Tetragonal Mn5CuGa4 from first principles

This crystal was built from Co5CuGa4 (P4/mmm) by replacing Co by Mn.

How was it computed?
PBEsol: plane-wave DFT (GPAW), gave the structure
PET-OMat-S: machine-learned potential, relaxed for itself
GAM: plane-wave DFT (VASP), at the PBEsol geometry

Computing times, on virtual CPUs of a shared Intel Xeon server
Method | k-points | One run
PBEsol (GPAW) | 11×11×2 | 3.7 min on 8 CPUs
GAM (VASP) | 11×11×2 | not given
PET-OMat-S | n/a | under 1 s on 1 CPU
One run is the wall time to compute the 10-atom cell from scratch, at fixed geometry with those k-points, plus any analysis of its bands, orbitals and charges, which differs between methods.

A machine-learned potential finds that this structure, once disturbed, distorts and gains at least 59 meV per atom. The formation energy's elemental references include antiferromagnetic fcc Mn. GAM is a nonseparable gradient functional of the Minnesota family, made for molecules, including those with transition metals. The density of states is a broadened average over interpolated bands, and can be 20% or more from the value at the Fermi level itself. The spins were started parallel, and another order may lie lower.

What does the calculation predict?
Method | Formation energy (eV/atom) | Spin moment per atom (μB) | Volume per atom (Å³) | Density of states at E_F (states/eV per atom)
PBEsol | 0.006 | 1.09 | 12.51 | 0.79
PET-OMat-S | −0.036 | n/a | 13.40 | n/a
GAM | n/a | 1.58 | n/a | 0.75

It has no band gap in PBEsol, and the states at the Fermi level are mainly Mn d.

What is known of its stability?
At 0 K, PET-OMat-S finds it unstable against strain.

Where are the atoms?
The crystal is tetragonal (P4/mmm). Its primitive cell in POSCAR format:
Mn5CuGa4
1.0
2.9979 0 0
0 2.9979 0
0 0 13.9157
Mn Cu Ga
5 1 4
Direct
0 0 0
0 0 0.1996
0 0 0.8004
0 0 0.4027
0 0 0.5973
0.5 0.5 0.5
0.5 0.5 0.1007
0.5 0.5 0.8993
0.5 0.5 0.3021
0.5 0.5 0.6979